Mo2TiS2Se4 (P-3m1)

Mo2TiS2Se4 was modelled from Hf2TiS2Se4 (P-3m1; itself made from HfSe2 by substitution) by replacing Hf by Mo.

We optimised the atoms and lattice with plane-wave r2SCAN+rVV10 in VASP, keeping the symmetry. For comparison we relaxed it with rev-vdW-DF2 (VASP) and optPBE-vdW (VASP).

Computing times, on virtual CPUs of a shared Intel Xeon server
Method | k-points | One run
r2SCAN+rVV10 (VASP) | 11×11×2 | 4.2 min on 2 CPUs
rev-vdW-DF2 (VASP) | 11×11×2 | 1.8 min on 4 CPUs
optPBE-vdW (VASP) | 11×11×2 | 2.7 min on 2 CPUs
HSE06 (VASP) | 6×6×1 | 6.6 min on 8 CPUs
One run is the wall time to compute the 9-atom cell from scratch, at fixed geometry with those k-points, plus any analysis of its bands, orbitals and charges, which differs between methods.

A machine-learned potential finds that this structure, once disturbed, distorts and gains at least 83 meV per atom. The formation energy's elemental references include the S8 molecule. optPBE-vdW is a nonlocal van der Waals functional whose exchange was fitted to molecular dimers. The density of states is a broadened average over interpolated bands, and can be 20% or more from the value at the Fermi level itself.

The crystal is trigonal (P-3m1). Its primitive cell in extended XYZ format, in Å:
9
Lattice="3.3501 0 0 -1.675 2.9012 0 0 0 18.4898" pbc="T T T"
S 0 1.934 1.437
S 1.675 0.967 17.053
Ti 0 0 0
Se 1.675 0.967 4.384
Se 1.675 0.967 10.779
Se 0 1.934 7.711
Se 0 1.934 14.105
Mo 0 0 6.046
Mo 0 0 12.444

Property | r2SCAN+rVV10 | rev-vdW-DF2 | optPBE-vdW
Formation energy (eV/atom) | −0.859 | −0.797 | −0.783
Volume per atom (Å³) | 19.97 | 19.57 | 20.76
Density of states at E_F (states/eV per atom) | 0.38 | 0.37 | 0.42

It has no band gap in r2SCAN+rVV10, and the states at the Fermi level are mainly Mo d, Se p and Ti d.